Relaxed structures from a DFT study of Cr on Si's site in Si3N4 (P63/m); neutral

They can include metastable forms, forms that only their symmetry keeps from distorting, and reference structures, such as a clean host or a free molecule. Many lattices were held, and may come from another functional.

A supercell with the defect (1 Cr, 48 N and 35 Si atoms, net moment 2 μB), relaxed in r2SCAN:
84
Lattice="3.8027 -6.5864 5.8111 -7.6053 0 5.8111 -3.8027 -6.5864 -5.8111" pbc="T T T"
N -2.785 -8.762 -2.178
N -6.228 -6.399 -2.162
N -2.418 -4.603 -2.171
N -1.061 -11.035 -0.829
Si -3.591 -9.273 -0.73
N -5.17 -8.556 -0.721
N -9.015 -6.795 -0.732
N -1.431 -6.779 -0.731
Si -6.224 -5.437 -0.72
Si -1.588 -5.053 -0.722
N -4.817 -4.425 -0.697
N -1.377 -1.965 -0.73
Cr -0.261 -10.453 0.727
N -7.604 -8.779 0.723
N -2.762 -8.79 0.727
N 0.013 -8.676 0.728
Si -6.012 -8.106 0.729
Si -8.986 -7.736 0.726
Si -1.411 -7.701 0.728
N -6.201 -6.384 0.734
N -2.42 -4.606 0.733
Si -4.01 -3.914 0.74
N -3.802 -2.198 0.728
Si -2.212 -1.519 0.726
Si -2.45 -12.039 2.195
Si -5.404 -11.659 2.17
N -3.817 -10.985 2.171
Si -3.592 -9.274 2.182
N -5.171 -8.553 2.179
N -9.014 -6.794 2.184
N -1.435 -6.781 2.188
Si -6.223 -5.433 2.182
Si 1.384 -5.422 2.176
Si -9.191 -5.069 2.189
Si -1.59 -5.055 2.186
N -7.6 -4.391 2.188
N -4.819 -4.416 2.184
N 0.002 -4.385 2.18
Si -7.391 -2.676 2.181
Si 0.211 -2.668 2.178
N -1.375 -1.966 2.181
N -1.059 -11.042 2.282
N -6.227 -11.201 3.621
Si -7.812 -10.501 3.601
N -7.603 -8.781 3.633
N -2.784 -8.768 3.631
N -0.006 -8.791 3.634
Si -6.01 -8.103 3.631
Si 1.584 -8.113 3.626
Si -8.988 -7.743 3.634
Si -1.385 -7.746 3.632
N -6.197 -6.379 3.635
N 1.373 -6.396 3.611
N -2.429 -4.61 3.634
Si -4.013 -3.911 3.629
N -6.585 -2.174 3.632
N -3.803 -2.2 3.629
Si -2.213 -1.527 3.638
Si -5.182 -1.157 3.63
Si -0.21 -10.511 3.666
Si -5.39 -11.658 5.072
N -3.798 -10.978 5.076
Si -3.588 -9.265 5.083
N -5.167 -8.547 5.082
N -1.416 -6.797 5.084
Si 1.353 -5.451 5.067
Si -6.219 -5.419 5.079
Si -1.603 -5.072 5.084
N -7.602 -4.383 5.088
N -4.822 -4.401 5.074
N -0.016 -4.398 5.084
Si -7.395 -2.666 5.084
N -6.191 -11.214 6.536
N -2.783 -8.768 6.537
Si -5.975 -8.071 6.535
Si -1.382 -7.746 6.536
N -6.169 -6.356 6.531
N 1.399 -6.382 6.536
N -2.437 -4.621 6.531
Si -4.015 -3.907 6.522
N -6.588 -2.167 6.537
N -5.168 -8.548 7.989
N -1.413 -6.796 7.986
N -4.821 -4.404 7.965

A supercell with the defect (1 Cr, 120 N and 89 Si atoms, net moment 2 μB), relaxed in r2SCAN:
210
Lattice="0 -13.1728 0 -11.408 -6.5864 0 0 0 -14.5277" pbc="T T T"
N -9.994 -17.8 -13.801
N -6.586 -15.354 -13.801
N -11.394 -15.259 -13.802
Si -9.777 -14.653 -13.801
Si -5.187 -14.331 -13.801
N -2.405 -12.966 -13.801
N -9.968 -12.936 -13.801
N -6.245 -11.21 -13.801
Si -7.821 -10.49 -13.801
Cr -0.261 -10.451 -13.801
N -10.392 -8.753 -13.801
N -7.604 -8.776 -13.802
N -2.763 -8.79 -13.801
Si -6.012 -8.103 -13.801
Si -8.986 -7.735 -13.801
Si -1.411 -7.7 -13.801
N -6.196 -6.379 -13.801
N -2.425 -4.608 -13.801
Si -4.013 -3.911 -13.801
N -3.805 -2.195 -13.802
Si -2.214 -1.517 -13.801
N -3.822 -10.983 -12.35
N -5.171 -8.553 -12.351
Si -9.192 -18.243 -12.337
Si -7.391 -15.849 -12.346
N -8.97 -15.129 -12.347
N -5.22 -13.382 -12.348
Si -10.023 -12.002 -12.344
Si -2.451 -12.036 -12.331
Si -5.41 -11.659 -12.349
N -8.626 -10.981 -12.344
Si -11.199 -9.252 -12.348
Si -3.593 -9.273 -12.344
N -9.012 -6.794 -12.343
N -1.434 -6.779 -12.34
Si -6.222 -5.432 -12.348
Si -1.593 -5.052 -12.344
N -7.6 -4.391 -12.339
N -4.817 -4.416 -12.349
N -0.001 -4.383 -12.347
N -1.378 -1.966 -12.347
N -1.06 -11.037 -12.246
N -10.025 -17.785 -10.884
N -6.586 -15.351 -10.893
Si -9.817 -14.689 -10.896
Si -5.185 -14.33 -10.894
N -10.001 -12.963 -10.898
N -2.429 -12.985 -10.879
N -6.236 -11.207 -10.893
Si -7.815 -10.494 -10.891
Si -0.207 -10.507 -10.862
N -10.39 -8.759 -10.893
N -7.601 -8.779 -10.892
N -2.786 -8.765 -10.894
N -0.001 -8.783 -10.894
Si -6.009 -8.105 -10.896
Si -8.985 -7.743 -10.892
Si -1.385 -7.744 -10.893
N -6.192 -6.381 -10.895
N -2.427 -4.609 -10.891
Si -4.016 -3.916 -10.894
N -3.809 -2.203 -10.896
Si -2.219 -1.529 -10.89
Si -9.191 -18.242 -9.436
Si -7.395 -15.848 -9.442
N -8.979 -15.141 -9.444
N -5.217 -13.381 -9.442
Si -10.027 -12.017 -9.442
Si -2.424 -12.023 -9.436
Si -5.395 -11.657 -9.442
N -8.625 -10.996 -9.441
N -3.803 -10.979 -9.442
N -1.017 -11.007 -9.416
Si -11.199 -9.261 -9.442
Si -3.593 -9.264 -9.441
N -5.176 -8.558 -9.443
N -9.012 -6.794 -9.439
N -1.411 -6.794 -9.442
Si -6.222 -5.434 -9.441
Si -1.591 -5.068 -9.441
N -7.601 -4.393 -9.439
N -4.819 -4.416 -9.441
N 0 -4.392 -9.442
N -1.376 -1.974 -9.44
N -10.027 -17.789 -7.985
N -11.406 -15.371 -7.988
N -6.587 -15.35 -7.99
Si -9.815 -14.693 -7.99
Si -5.185 -14.33 -7.99
N -9.998 -12.968 -7.991
N -2.398 -12.973 -7.986
N -6.23 -11.205 -7.99
Si -7.815 -10.501 -7.989
Si -0.206 -10.502 -7.98
N -10.39 -8.763 -7.99
N -7.605 -8.785 -7.989
N -2.784 -8.763 -7.99
Si -6.013 -8.108 -7.99
Si -8.986 -7.745 -7.989
Si -1.381 -7.745 -7.99
N -6.194 -6.384 -7.99
N -2.427 -4.619 -7.989
Si -4.012 -3.915 -7.99
N -3.804 -2.199 -7.99
Si -2.213 -1.522 -7.989
Si -9.191 -18.243 -6.538
Si -7.394 -15.85 -6.538
N -8.978 -15.143 -6.538
N -5.213 -13.381 -6.538
Si -10.026 -12.019 -6.538
Si -2.421 -12.021 -6.538
Si -5.394 -11.656 -6.538
N -8.623 -11 -6.538
N -3.802 -10.979 -6.538
N -1.018 -11.003 -6.538
Si -11.199 -9.263 -6.538
Si -3.592 -9.263 -6.538
N -5.177 -8.559 -6.538
N -9.012 -6.795 -6.538
N -1.408 -6.795 -6.538
Si -6.221 -5.434 -6.538
Si -1.591 -5.07 -6.538
N -7.601 -4.394 -6.538
N -4.819 -4.415 -6.538
N 0.001 -4.393 -6.538
N -1.376 -1.974 -6.538
N -10.027 -17.789 -5.09
N -11.406 -15.371 -5.087
N -6.587 -15.35 -5.086
Si -9.815 -14.693 -5.085
Si -5.185 -14.33 -5.085
N -9.998 -12.968 -5.085
N -2.398 -12.972 -5.09
N -6.23 -11.205 -5.085
Si -7.815 -10.501 -5.086
Si -0.206 -10.502 -5.096
N -10.39 -8.763 -5.086
N -7.605 -8.785 -5.086
N -2.784 -8.763 -5.086
Si -6.013 -8.108 -5.085
Si -8.986 -7.745 -5.086
Si -1.381 -7.745 -5.086
N -6.194 -6.384 -5.085
N -2.427 -4.619 -5.086
Si -4.012 -3.915 -5.085
N -3.804 -2.199 -5.085
Si -2.213 -1.522 -5.087
N -1.017 -11.007 -3.659
Si -9.191 -18.242 -3.639
Si -7.395 -15.848 -3.633
N -8.979 -15.14 -3.631
N -5.217 -13.381 -3.633
Si -10.027 -12.017 -3.633
Si -2.424 -12.023 -3.639
Si -5.395 -11.657 -3.633
N -8.625 -10.996 -3.634
N -3.803 -10.979 -3.633
Si -11.199 -9.261 -3.634
Si -3.593 -9.264 -3.634
N -5.176 -8.558 -3.633
N -9.012 -6.794 -3.636
N -1.411 -6.793 -3.633
Si -6.222 -5.434 -3.634
Si -1.591 -5.068 -3.634
N -7.601 -4.393 -3.637
N -4.819 -4.417 -3.634
N 0 -4.392 -3.633
N -1.376 -1.974 -3.635
N -10.025 -17.785 -2.191
N -6.586 -15.351 -2.182
Si -9.817 -14.689 -2.18
Si -5.185 -14.33 -2.181
N -10.001 -12.963 -2.177
N -2.429 -12.985 -2.196
N -6.236 -11.207 -2.182
Si -7.815 -10.494 -2.184
Si -0.207 -10.506 -2.213
N -10.39 -8.759 -2.182
N -7.601 -8.779 -2.183
N -2.786 -8.765 -2.181
N -0.001 -8.783 -2.181
Si -6.009 -8.104 -2.179
Si -8.985 -7.743 -2.183
Si -1.385 -7.744 -2.182
N -6.192 -6.381 -2.18
N -2.427 -4.609 -2.184
Si -4.016 -3.916 -2.181
N -3.809 -2.203 -2.179
Si -2.219 -1.529 -2.185
N -1.06 -11.037 -0.83
Si -9.192 -18.243 -0.738
Si -7.391 -15.849 -0.73
N -8.97 -15.129 -0.729
N -5.22 -13.382 -0.727
Si -10.023 -12.002 -0.731
Si -2.451 -12.036 -0.744
Si -5.41 -11.659 -0.726
N -8.626 -10.981 -0.731
N -3.822 -10.983 -0.725
Si -11.199 -9.252 -0.728
Si -3.593 -9.273 -0.731
N -5.171 -8.553 -0.724
N -9.012 -6.794 -0.732
N -1.434 -6.779 -0.735
Si -6.222 -5.432 -0.728
Si -1.593 -5.052 -0.731
N -7.6 -4.391 -0.736
N -4.817 -4.416 -0.726
N -0.001 -4.383 -0.728
N -1.378 -1.966 -0.729

A supercell with the defect (1 Cr, 48 N and 35 Si atoms, net moment 2 μB), relaxed in HSE06:
84
Lattice="3.7991 -6.5802 5.8041 -7.5982 0 5.8041 -3.7991 -6.5802 -5.8041" pbc="T T T"
N -2.782 -8.754 -2.175
N -6.221 -6.396 -2.16
N -2.418 -4.6 -2.169
N -1.058 -11.025 -0.821
Si -3.587 -9.265 -0.729
N -5.166 -8.551 -0.721
N -9.006 -6.789 -0.731
N -1.427 -6.773 -0.73
Si -6.221 -5.435 -0.719
Si -1.587 -5.048 -0.722
N -4.814 -4.423 -0.697
N -1.375 -1.966 -0.729
Cr -0.255 -10.447 0.726
N -7.597 -8.773 0.722
N -2.761 -8.779 0.726
N 0.011 -8.678 0.727
Si -6.007 -8.102 0.727
Si -8.976 -7.73 0.725
Si -1.407 -7.696 0.727
N -6.195 -6.381 0.732
N -2.42 -4.603 0.732
Si -4.009 -3.911 0.739
N -3.799 -2.197 0.727
Si -2.21 -1.521 0.725
Si -2.448 -12.029 2.192
Si -5.399 -11.647 2.168
N -3.813 -10.975 2.169
Si -3.587 -9.266 2.179
N -5.166 -8.548 2.176
N -9.005 -6.788 2.181
N -1.431 -6.775 2.185
Si -6.219 -5.43 2.179
Si 1.381 -5.42 2.173
Si -9.183 -5.065 2.186
Si -1.589 -5.05 2.183
N -7.593 -4.388 2.185
N -4.817 -4.414 2.181
N 0.001 -4.382 2.178
Si -7.383 -2.675 2.178
Si 0.212 -2.667 2.176
N -1.373 -1.967 2.178
N -1.056 -11.031 2.271
N -6.223 -11.192 3.617
Si -7.808 -10.493 3.597
N -7.596 -8.775 3.628
N -2.781 -8.759 3.626
N -0.007 -8.784 3.631
Si -6.005 -8.099 3.627
Si 1.583 -8.109 3.622
Si -8.978 -7.736 3.629
Si -1.382 -7.738 3.628
N -6.192 -6.377 3.63
N 1.373 -6.393 3.608
N -2.428 -4.606 3.629
Si -4.012 -3.908 3.624
N -6.578 -2.173 3.627
N -3.8 -2.199 3.624
Si -2.211 -1.529 3.633
Si -5.176 -1.156 3.625
Si -0.213 -10.502 3.66
Si -5.384 -11.647 5.066
N -3.795 -10.969 5.07
Si -3.584 -9.258 5.077
N -5.162 -8.542 5.076
N -1.414 -6.79 5.078
Si -6.216 -5.417 5.073
Si 1.352 -5.447 5.061
Si -1.601 -5.067 5.078
N -7.595 -4.381 5.082
N -4.819 -4.4 5.068
N -0.015 -4.394 5.078
Si -7.387 -2.666 5.078
N -6.188 -11.206 6.528
N -2.78 -8.759 6.529
Si -5.972 -8.068 6.527
Si -1.379 -7.739 6.528
N -6.166 -6.354 6.523
N 1.397 -6.379 6.528
N -2.436 -4.617 6.524
Si -4.013 -3.905 6.515
N -6.581 -2.166 6.529
N -5.164 -8.543 7.979
N -1.411 -6.789 7.977
N -4.819 -4.403 7.957

A supercell with the defect (1 Cr, 48 N and 35 Si atoms, net moment 2 μB), relaxed in PBEsol:
84
Lattice="3.8129 -6.6042 5.8211 -7.6259 0 5.8211 -3.8129 -6.6042 -5.8211" pbc="T T T"
N -2.781 -8.785 -2.182
N -6.249 -6.428 -2.167
N -2.432 -4.607 -2.174
N -1.067 -11.07 -0.824
Si -3.588 -9.302 -0.731
N -5.176 -8.589 -0.722
N -9.039 -6.802 -0.732
N -1.43 -6.789 -0.732
Si -6.251 -5.462 -0.722
Si -1.596 -5.056 -0.723
N -4.843 -4.44 -0.699
N -1.373 -1.982 -0.731
Cr -0.28 -10.477 0.728
N -7.625 -8.803 0.724
N -2.758 -8.815 0.728
N 0.012 -8.712 0.729
Si -6.024 -8.141 0.729
Si -9.003 -7.748 0.727
Si -1.407 -7.716 0.729
N -6.223 -6.413 0.734
N -2.435 -4.612 0.734
Si -4.034 -3.925 0.741
N -3.813 -2.206 0.73
Si -2.213 -1.538 0.728
Si -2.461 -12.082 2.197
Si -5.422 -11.68 2.174
N -3.826 -11.016 2.174
Si -3.589 -9.302 2.186
N -5.177 -8.586 2.182
N -9.038 -6.801 2.187
N -1.434 -6.791 2.192
Si -6.25 -5.458 2.185
Si 1.381 -5.448 2.18
Si -9.226 -5.07 2.191
Si -1.598 -5.059 2.189
N -7.624 -4.404 2.19
N -4.845 -4.432 2.188
N 0.002 -4.399 2.184
Si -7.398 -2.687 2.185
Si 0.224 -2.68 2.182
N -1.371 -1.983 2.185
N -1.065 -11.078 2.278
N -6.25 -11.222 3.626
Si -7.845 -10.528 3.608
N -7.624 -8.805 3.638
N -2.78 -8.791 3.637
N -0.006 -8.816 3.641
Si -6.023 -8.138 3.637
Si 1.593 -8.149 3.633
Si -9.004 -7.755 3.639
Si -1.379 -7.759 3.639
N -6.219 -6.409 3.64
N 1.374 -6.426 3.619
N -2.443 -4.615 3.64
Si -4.037 -3.921 3.635
N -6.591 -2.18 3.638
N -3.814 -2.207 3.635
Si -2.214 -1.545 3.644
Si -5.188 -1.151 3.636
Si -0.222 -10.539 3.67
Si -5.414 -11.676 5.082
N -3.811 -11.01 5.086
Si -3.585 -9.294 5.092
N -5.173 -8.58 5.09
N -1.416 -6.806 5.093
Si 1.353 -5.476 5.078
Si -6.244 -5.446 5.088
Si -1.61 -5.076 5.092
N -7.622 -4.398 5.097
N -4.846 -4.418 5.083
N -0.014 -4.412 5.093
Si -7.402 -2.678 5.093
N -6.23 -11.228 6.547
N -2.779 -8.79 6.549
Si -5.987 -8.109 6.546
Si -1.377 -7.759 6.548
N -6.19 -6.387 6.543
N 1.399 -6.414 6.547
N -2.45 -4.625 6.542
Si -4.038 -3.917 6.534
N -6.594 -2.173 6.549
N -5.175 -8.582 8.004
N -1.413 -6.805 8
N -4.845 -4.419 7.98
